Relaxed structures: InGa3As2Sb2

In strained InGa3As2Sb2, one Ga atom in 12 (site 3 of 3) was replaced by Be, Mg or Al. All runs used one cell of 32 atoms, in which the atoms and the lattice normal to the strained plane relaxed.

InGa3As2Sb2 (P3m1), under +1.6% of biaxial strain in the (0001) plane, relaxed in r2SCAN (our DFT code):
{"group": "P3m1", "cell": {"a": 4.36, "c": 13.906}, "sites": [["As", "1a", 0, 0, 0.434], ["As", "1a", 0, 0, 0.9489], ["Ga", "1a", 0, 0, 0.2554], ["Ga", "1c", "2/3", "1/3", 0.4843], ["Ga", "1c", "2/3", "1/3", 0.9991], ["In", "1a", 0, 0, 0.7589], ["Sb", "1c", "2/3", "1/3", 0.1914], ["Sb", "1c", "2/3", "1/3", 0.676]]}

InGa3As2Sb2 (P3m1), under +1.6% of biaxial strain in the (0001) plane, relaxed in LDA (CP2K):
{"group": "P3m1", "cell": {"a": 4.36, "c": 13.663}, "sites": [["As", "1a", 0, 0, 0.435], ["As", "1a", 0, 0, 0.9495], ["Ga", "1a", 0, 0, 0.2544], ["Ga", "1c", "2/3", "1/3", 0.484], ["Ga", "1c", "2/3", "1/3", 0.9982], ["In", "1a", 0, 0, 0.7579], ["Sb", "1c", "2/3", "1/3", 0.1919], ["Sb", "1c", "2/3", "1/3", 0.6772]]}

Be substituting for Ga (site 3 of 3) in InGa3As2Sb2 (P3m1), under +1.6% of biaxial strain in the (0001) plane, 1 in 12, relaxed in PBE (our DFT code):
{"group": "P3m1", "cell": {"a": 8.719, "c": 14.075}, "sites": [["As", "1c", "2/3", "1/3", 0.0496], ["As", "1c", "2/3", "1/3", 0.567], ["As", "3d", 0.1585, 0.317, 0.0457], ["As", "3d", 0.1661, 0.3323, 0.5681], ["Be", "1a", 0, 0, 0.0014], ["Ga", "1a", 0, 0, 0.5163], ["Ga", "1c", "2/3", "1/3", 0.7457], ["Ga", "3d", 0.0005, 0.5003, 0.5166], ["Ga", "3d", 0.0049, 0.5024, 0.0025], ["Ga", "3d", 0.1632, 0.3264, 0.7465], ["In", "1c", "2/3", "1/3", 0.2381], ["In", "3d", 0.1657, 0.3315, 0.2335], ["Sb", "1a", 0, 0, 0.3252], ["Sb", "1a", 0, 0, 0.8229], ["Sb", "3d", 0.0013, 0.5007, 0.81], ["Sb", "3d", 0.0027, 0.5013, 0.3243]]}

Be substituting for Ga (site 3 of 3) in InGa3As2Sb2 (P3m1), under +1.6% of biaxial strain in the (0001) plane, 1 in 12, relaxed in r2SCAN (our DFT code):
{"group": "P3m1", "cell": {"a": 8.719, "c": 13.857}, "sites": [["As", "1c", "2/3", "1/3", 0.0494], ["As", "1c", "2/3", "1/3", 0.5668], ["As", "3d", 0.1603, 0.3206, 0.0466], ["As", "3d", 0.1662, 0.3325, 0.5674], ["Be", "1a", 0, 0, 0.0007], ["Ga", "1a", 0, 0, 0.5161], ["Ga", "1c", "2/3", "1/3", 0.746], ["Ga", "3d", 0.0004, 0.5002, 0.5167], ["Ga", "3d", 0.0057, 0.5028, 0.0027], ["Ga", "3d", 0.1636, 0.3272, 0.7463], ["In", "1c", "2/3", "1/3", 0.2387], ["In", "3d", 0.1662, 0.3325, 0.2352], ["Sb", "1a", 0, 0, 0.3243], ["Sb", "1a", 0, 0, 0.8206], ["Sb", "3d", 0.0012, 0.5006, 0.8096], ["Sb", "3d", 0.0017, 0.5009, 0.324]]}

Mg substituting for Ga (site 3 of 3) in InGa3As2Sb2 (P3m1), under +1.6% of biaxial strain in the (0001) plane, 1 in 12, relaxed in PBE (our DFT code):
{"group": "P3m1", "cell": {"a": 8.719, "c": 14.212}, "sites": [["As", "1c", "2/3", "1/3", 0.0465], ["As", "1c", "2/3", "1/3", 0.57], ["As", "3d", 0.167, 0.334, 0.5652], ["As", "3d", 0.171, 0.3419, 0.0525], ["Ga", "1a", 0, 0, 0.5131], ["Ga", "1c", "2/3", "1/3", 0.7477], ["Ga", "3d", 0.0102, 0.5051, 0.0022], ["Ga", "3d", 0.1647, 0.3294, 0.7418], ["Ga", "3d", 0.5005, 0.001, 0.5168], ["In", "1c", "2/3", "1/3", 0.2332], ["In", "3d", 0.1702, 0.3404, 0.238], ["Mg", "1a", 0, 0, 0.0071], ["Sb", "1a", 0, 0, 0.3218], ["Sb", "1a", 0, 0, 0.809], ["Sb", "3d", 0.003, 0.5015, 0.8101], ["Sb", "3d", 0.5023, 0.0045, 0.3267]]}

Mg substituting for Ga (site 3 of 3) in InGa3As2Sb2 (P3m1), under +1.6% of biaxial strain in the (0001) plane, 1 in 12, relaxed in r2SCAN (our DFT code):
{"group": "P3m1", "cell": {"a": 8.719, "c": 13.982}, "sites": [["As", "1c", "2/3", "1/3", 0.0471], ["As", "1c", "2/3", "1/3", 0.5695], ["As", "3d", 0.1671, 0.3342, 0.5649], ["As", "3d", 0.1718, 0.3436, 0.0524], ["Ga", "1a", 0, 0, 0.513], ["Ga", "1c", "2/3", "1/3", 0.7479], ["Ga", "3d", 0.0109, 0.5054, 0.0024], ["Ga", "3d", 0.1647, 0.3295, 0.7423], ["Ga", "3d", 0.5004, 0.0009, 0.5163], ["In", "1c", "2/3", "1/3", 0.2348], ["In", "3d", 0.1701, 0.3401, 0.2391], ["Mg", "1a", 0, 0, 0.008], ["Sb", "1a", 0, 0, 0.321], ["Sb", "1a", 0, 0, 0.8081], ["Sb", "3d", 0.0027, 0.5014, 0.8096], ["Sb", "3d", 0.502, 0.0041, 0.3258]]}

Al substituting for Ga (site 3 of 3) in InGa3As2Sb2 (P3m1), under +1.6% of biaxial strain in the (0001) plane, 1 in 12, relaxed in PBE (our DFT code):
{"group": "P3m1", "cell": {"a": 8.719, "c": 14.138}, "sites": [["Al", "1a", 0, 0, 0.0026], ["As", "1c", "2/3", "1/3", 0.0511], ["As", "1c", "2/3", "1/3", 0.5661], ["As", "3d", 0.166, 0.3321, 0.0509], ["As", "3d", 0.1666, 0.3332, 0.5661], ["Ga", "1a", 0, 0, 0.5161], ["Ga", "1c", "2/3", "1/3", 0.7442], ["Ga", "3d", 0, 0.5, 0.516], ["Ga", "3d", 0.1662, 0.3325, 0.744], ["Ga", "3d", 0.5002, 0.0005, 0.0005], ["In", "1c", "2/3", "1/3", 0.2398], ["In", "3d", 0.1666, 0.3332, 0.2397], ["Sb", "1a", 0, 0, 0.3249], ["Sb", "1a", 0, 0, 0.8107], ["Sb", "3d", 0.0001, 0.5, 0.3247], ["Sb", "3d", 0.0003, 0.5002, 0.809]]}

Al substituting for Ga (site 3 of 3) in InGa3As2Sb2 (P3m1), under +1.6% of biaxial strain in the (0001) plane, 1 in 12, relaxed in r2SCAN (our DFT code):
{"group": "P3m1", "cell": {"a": 8.719, "c": 13.902}, "sites": [["Al", "1a", 0, 0, 0.003], ["As", "1c", "2/3", "1/3", 0.051], ["As", "1c", "2/3", "1/3", 0.5663], ["As", "3d", 0.1664, 0.3329, 0.0511], ["As", "3d", 0.1666, 0.3333, 0.566], ["Ga", "1a", 0, 0, 0.5154], ["Ga", "1c", "2/3", "1/3", 0.7448], ["Ga", "3d", 0, 0.5, 0.5155], ["Ga", "3d", 0.1662, 0.3324, 0.7444], ["Ga", "3d", 0.5, 0.0001, 0.0005], ["In", "1c", "2/3", "1/3", 0.2412], ["In", "3d", 0.1668, 0.3336, 0.2415], ["Sb", "1a", 0, 0, 0.3237], ["Sb", "1a", 0, 0, 0.8097], ["Sb", "3d", 0.0004, 0.5002, 0.8082], ["Sb", "3d", 0.5001, 0.0002, 0.3238]]}

Al substituting for Ga (site 3 of 3) in InGa3As2Sb2 (P3m1), under +1.6% of biaxial strain in the (0001) plane, 1 in 12, relaxed in LDA (CP2K):
{"group": "P3m1", "cell": {"a": 8.719, "c": 13.659}, "sites": [["Al", "1a", 0, 0, 0.0039], ["As", "1c", "2/3", "1/3", 0.05], ["As", "1c", "2/3", "1/3", 0.5652], ["As", "3d", 0.1666, 0.3332, 0.0503], ["As", "3d", 0.1666, 0.3333, 0.5649], ["Ga", "1a", 0, 0, 0.516], ["Ga", "1c", "2/3", "1/3", 0.746], ["Ga", "3d", 0.1663, 0.3326, 0.7455], ["Ga", "3d", 0.5, 0.0001, 0.516], ["Ga", "3d", 0.5, 0.0001, 0.0016], ["In", "1c", "2/3", "1/3", 0.2418], ["In", "3d", 0.1668, 0.3336, 0.2422], ["Sb", "1a", 0, 0, 0.3227], ["Sb", "1a", 0, 0, 0.8092], ["Sb", "3d", 0.0004, 0.5002, 0.8079], ["Sb", "3d", 0.5001, 0.0003, 0.3227]]}
